Relaxed structures: In4SbP3

Biaxial strain was applied to In4SbP3 in the (001) plane. Positive strain is tensile. The atoms and the rest of the lattice relaxed, so that the only stress is the imposed one.

In4SbP3 (P-43m), +0.8% biaxial strain in the (001) plane, relaxed in LDA (VASP):
{"group": "P-42m", "cell": {"a": 6.039, "c": 5.935}, "sites": [["In", "4n", 0.2381, 0.2381, 0.262], ["P", "1a", 0, 0, 0], ["P", "2f", 0, 0.5, 0.5], ["Sb", "1d", 0.5, 0.5, 0]]}

In4SbP3 (P-43m), +1.6% biaxial strain in the (001) plane, relaxed in LDA (VASP):
{"group": "P-42m", "cell": {"a": 6.087, "c": 5.881}, "sites": [["In", "4n", 0.2382, 0.2382, 0.262], ["P", "1a", 0, 0, 0], ["P", "2f", 0, 0.5, 0.5], ["Sb", "1d", 0.5, 0.5, 0]]}

In4SbP3 (P-43m), +2.4% biaxial strain in the (001) plane, relaxed in LDA (VASP):
{"group": "P-42m", "cell": {"a": 6.135, "c": 5.826}, "sites": [["In", "4n", 0.2383, 0.2383, 0.2621], ["P", "1a", 0, 0, 0], ["P", "2f", 0, 0.5, 0.5], ["Sb", "1d", 0.5, 0.5, 0]]}

In4SbP3 (P-43m), +2.4% biaxial strain in the (001) plane, other dimensions held, relaxed in LDA (VASP):
{"group": "P-42m", "cell": {"a": 6.135, "c": 5.991}, "sites": [["In", "4n", 0.2384, 0.2384, 0.2617], ["P", "1a", 0, 0, 0], ["P", "2f", 0, 0.5, 0.5], ["Sb", "1d", 0.5, 0.5, 0]]}
